Crystal record: BaSr2Au6 (P6/mmm)

The starting structure is a calculated one from the Alexandria database (agm005618828).

Structure relaxed by r2SCAN in the program VASP. Relaxed separately: PBEsol (Quantum ESPRESSO) and the machine-learned potential PET-OMat-S.

Computing times, on virtual CPUs of a shared Intel Xeon server
Method | k-points | One run
r2SCAN (VASP) | 4×4×8 | not given
PBEsol (Quantum ESPRESSO) | 4×4×8 | 2 min on 4 CPUs
PET-OMat-S | n/a | under 1 s on 1 CPU
One run is the wall time to compute the 9-atom cell from scratch, at fixed geometry with those k-points, plus any analysis of its bands, orbitals and charges, which differs between methods.

The density of states is a broadened average over interpolated bands, and can be 20% or more from the value at the Fermi level itself.

The crystal is hexagonal (P6/mmm). Its primitive cell in extended XYZ format, in Å:
9
Lattice="8.3044 0 0 -4.1522 7.1918 0 0 0 3.9761" pbc="T T T"
Sr 0 4.795 0
Sr 4.152 2.397 0
Ba 0 0 0
Au 2.786 0 1.988
Au 5.518 0 1.988
Au 1.393 2.413 1.988
Au 2.759 4.779 1.988
Au -1.393 2.413 1.988
Au -2.759 4.779 1.988

Property | r2SCAN | PBEsol | PET-OMat-S
Formation energy (eV/atom) | −0.803 | −0.656 | −0.745
Volume per atom (Å³) | 26.38 | 25.34 | 27.50
Bulk modulus (GPa) | n/a | n/a | 46
Density of states at E_F (states/eV per atom) | 0.23 | 0.26 | n/a
Shear modulus (GPa) | n/a | n/a | 15
Debye temperature from elasticity (K) | n/a | n/a | 134
Highest phonon at Γ (cm⁻¹) | n/a | 137 | 130

It has no band gap in r2SCAN, and the states at the Fermi level are mainly Au p and Au d. With 6×6×10 k-points in place of 4×4×8, r2SCAN gives a density of states at E_F of 0.31 states/eV per atom.

At 0 K, PBEsol finds no imaginary vibration at the zone centre.